Relaxed structures: Ge

In pure Ge, a fraction x of the Ge atoms was replaced by C. Every composition used one cell of 8 atoms, and the atoms and the lattice relaxed.

Ge3C (Imm2), relaxed in PBEsol (GPAW):
{"group": "Imm2", "cell": {"a": 3.573, "b": 12.051, "c": 6.326}, "sites": [["C", "4d", 0, 0.154, 0.6659], ["Ge", "4d", 0, 0.1012, 0.3672], ["Ge", "4d", 0, 0.3211, 0.6635], ["Ge", "4d", 0, 0.3975, 0.3034]]}

Ge3C (Imm2), relaxed in LDA (VASP):
{"group": "Imm2", "cell": {"a": 3.56, "b": 12.003, "c": 6.298}, "sites": [["C", "4d", 0, 0.154, 0.6658], ["Ge", "4d", 0, 0.1011, 0.3668], ["Ge", "4d", 0, 0.3213, 0.6637], ["Ge", "4d", 0, 0.3976, 0.3038]]}

Ge3C (Imm2), relaxed in TPSS (VASP):
{"group": "Imm2", "cell": {"a": 3.62, "b": 12.181, "c": 6.395}, "sites": [["C", "4d", 0, 0.3458, 0.3346], ["Ge", "4d", 0, 0.1025, 0.6962], ["Ge", "4d", 0, 0.1785, 0.3358], ["Ge", "4d", 0, 0.3987, 0.6334]]}

Ge3C5 (Cm), unstable to distortion according to a learned potential, relaxed in r2SCAN (VASP):
{"group": "Cm", "cell": {"a": 11.344, "b": 3.077, "c": 5.32, "beta": 117.01}, "sites": [["C", "2a", 0.0182, 0.5, 0.8227], ["C", "2a", 0.0276, 0, 0.398], ["C", "2a", 0.2796, 0, 0.9501], ["C", "2a", 0.3032, 0.5, 0.4643], ["C", "2a", 0.4648, 0.5, 0.6167], ["Ge", "2a", 0.2136, 0.5, 0.0462], ["Ge", "2a", 0.2262, 0, 0.5606], ["Ge", "2a", 0.4667, 0, 0.1414]]}

Ge3C5 (Cm), unstable to distortion according to a learned potential, relaxed in PBEsol (GPAW):
{"group": "Cm", "cell": {"a": 11.347, "b": 3.074, "c": 5.325, "beta": 116.97}, "sites": [["C", "2a", 0.0169, 0.5, 0.8185], ["C", "2a", 0.0275, 0, 0.4006], ["C", "2a", 0.2796, 0, 0.9502], ["C", "2a", 0.3051, 0.5, 0.4658], ["C", "2a", 0.465, 0.5, 0.6169], ["Ge", "2a", 0.2128, 0.5, 0.0467], ["Ge", "2a", 0.2262, 0, 0.56], ["Ge", "2a", 0.467, 0, 0.1414]]}

Ge3C5 (Cm), unstable to distortion according to a learned potential, relaxed in LDA (VASP):
{"group": "Cm", "cell": {"a": 11.317, "b": 3.063, "c": 5.309, "beta": 116.96}, "sites": [["C", "2a", 0.0167, 0.5, 0.8179], ["C", "2a", 0.0274, 0, 0.4011], ["C", "2a", 0.2796, 0, 0.9502], ["C", "2a", 0.3055, 0.5, 0.4661], ["C", "2a", 0.4649, 0.5, 0.6167], ["Ge", "2a", 0.2127, 0.5, 0.0466], ["Ge", "2a", 0.2262, 0, 0.56], ["Ge", "2a", 0.467, 0, 0.1413]]}

Ge3C5 (Cm), unstable to distortion according to a learned potential, relaxed in TPSS (VASP):
{"group": "Cm", "cell": {"a": 11.444, "b": 3.111, "c": 5.376, "beta": 116.9}, "sites": [["C", "2a", 0.0172, 0.5, 0.8197], ["C", "2a", 0.0273, 0, 0.4004], ["C", "2a", 0.2795, 0, 0.9503], ["C", "2a", 0.305, 0.5, 0.4657], ["C", "2a", 0.4645, 0.5, 0.6151], ["Ge", "2a", 0.213, 0.5, 0.0464], ["Ge", "2a", 0.2265, 0, 0.5606], ["Ge", "2a", 0.4669, 0, 0.1418]]}

GeC7 (Cm), relaxed in r2SCAN (VASP):
{"group": "Cm", "cell": {"a": 10.122, "b": 2.679, "c": 4.75, "beta": 116.79}, "sites": [["C", "2a", 0.0286, 0.5, 0.1886], ["C", "2a", 0.0427, 0, 0.7198], ["C", "2a", 0.1998, 0.5, 0.3314], ["C", "2a", 0.2163, 0, 0.9138], ["C", "2a", 0.2749, 0.5, 0.1163], ["C", "2a", 0.4672, 0.5, 0.2979], ["C", "2a", 0.4878, 0, 0.8196], ["Ge", "2a", 0.2827, 0, 0.6126]]}

GeC7 (Cm), relaxed in PBEsol (GPAW):
{"group": "Cm", "cell": {"a": 10.103, "b": 2.671, "c": 4.745, "beta": 116.73}, "sites": [["C", "2a", 0.0106, 0.5, 0.1794], ["C", "2a", 0.0332, 0, 0.7023], ["C", "2a", 0.2249, 0, 0.8833], ["C", "2a", 0.2836, 0.5, 0.0835], ["C", "2a", 0.302, 0, 0.6727], ["C", "2a", 0.4568, 0.5, 0.2801], ["C", "2a", 0.472, 0, 0.812], ["Ge", "2a", 0.2168, 0.5, 0.3866]]}

GeC7 (Cm), relaxed in LDA (VASP):
{"group": "Cm", "cell": {"a": 10.069, "b": 2.661, "c": 4.731, "beta": 116.7}, "sites": [["C", "2a", 0.0103, 0.5, 0.179], ["C", "2a", 0.0333, 0, 0.7028], ["C", "2a", 0.225, 0, 0.8834], ["C", "2a", 0.2837, 0.5, 0.0833], ["C", "2a", 0.3022, 0, 0.6733], ["C", "2a", 0.4567, 0.5, 0.2795], ["C", "2a", 0.472, 0, 0.8121], ["Ge", "2a", 0.2167, 0.5, 0.3865]]}

GeC7 (Cm), relaxed in TPSS (VASP):
{"group": "Cm", "cell": {"a": 10.173, "b": 2.689, "c": 4.793, "beta": 116.6}, "sites": [["C", "2a", 0.0106, 0.5, 0.1788], ["C", "2a", 0.0333, 0, 0.7043], ["C", "2a", 0.2256, 0, 0.8838], ["C", "2a", 0.2835, 0.5, 0.0838], ["C", "2a", 0.302, 0, 0.6727], ["C", "2a", 0.4559, 0.5, 0.2765], ["C", "2a", 0.472, 0, 0.8127], ["Ge", "2a", 0.217, 0.5, 0.3874]]}

C (P63/mmc), relaxed in r2SCAN (VASP):
{"group": "P6_3/mmc", "cell": {"a": 2.505, "c": 4.172}, "sites": [["C", "4f", "1/3", "2/3", 0.0627]]}

C (P63/mmc), relaxed in TPSS (VASP):
{"group": "P6_3/mmc", "cell": {"a": 2.512, "c": 4.181}, "sites": [["C", "4f", "1/3", "2/3", 0.0627]]}
